MnPd3Zn4 (P4/mmm)

The starting structure is a calculated one from the Alexandria database (agm005991214).

How was it computed?
Structure relaxed by PBEsol in the program VASP. Also run on that structure: r2SCAN (VASP) and TASK (VASP). Relaxed separately: the machine-learned potential MACE-MPA-0.

Computing times, on virtual CPUs of a shared Intel Xeon server
Method | k-points | One run
PBEsol (VASP) | 12×12×3 | not given
r2SCAN (VASP) | 12×12×3 | not given
TASK (VASP) | 12×12×3 | not given
MACE-MPA-0 | n/a | under 1 s on 1 CPU
PBEsol+DMFT (w2dynamics) | 14×14×4 | 9.6 min on 8 CPUs
One run is the wall time to compute the 8-atom cell from scratch, at fixed geometry with those k-points, plus any analysis of its bands, orbitals and charges, which differs between methods. DMFT's k-points and times are for primitive cells, which can have fewer atoms, and one run covers its bands and all the iterations of its loop.

A machine-learned potential finds that this structure, once disturbed, distorts and gains at least 8 meV per atom. The formation energy's elemental references include antiferromagnetic fcc Mn. TASK is a meta-GGA for band gaps, whose exchange depends strongly on the kinetic energy density, with LDA correlation. The density of states is a broadened average over interpolated bands, and can be 20% or more from the value at the Fermi level itself. The spins were started parallel, and another order may lie lower.

Where are the atoms?
data_MnPd3Zn4
_symmetry_space_group_name_H-M 'P4/mmm'
_symmetry_Int_Tables_number 123
_cell_length_a 3.053
_cell_length_b 3.053
_cell_length_c 11.611
_cell_angle_alpha 90
_cell_angle_beta 90
_cell_angle_gamma 90
loop_
_atom_site_label
_atom_site_fract_x
_atom_site_fract_y
_atom_site_fract_z
Mn1 0 0 0
Zn1 0.5 0.5 0.1207
Zn2 0.5 0.5 0.3726
Pd1 0 0 0.5
Pd2 0 0 0.2457

What does the calculation predict?
Property | PBEsol | MACE-MPA-0 | r2SCAN | TASK
Formation energy (eV/atom) | −0.383 | −0.407 | n/a | n/a
Spin moment per atom (μB) | 0.35 | n/a | 0.40 | 0.48
Volume per atom (Å³) | 13.53 | 14.31 | n/a | n/a
Density of states at E_F (states/eV per atom) | 0.40 | n/a | 0.42 | 0.37

It has no band gap in PBEsol, and the states at the Fermi level are mainly Mn d and Pd d. Dynamical mean-field theory (PBEsol+DMFT in w2dynamics; U = 6 eV and J = 0.76 eV on Mn d) describes the paramagnet at 600 K. Such results depend on U and J. The paramagnet is a bad metal, in which d electrons of Mn scatter too strongly to form quasiparticles, so it has no mass enhancement. It has unscreened d moments of up to 2.9 μB.

What is known of its stability?
At 0 K, MACE-MPA-0 finds almost no stiffness against one strain.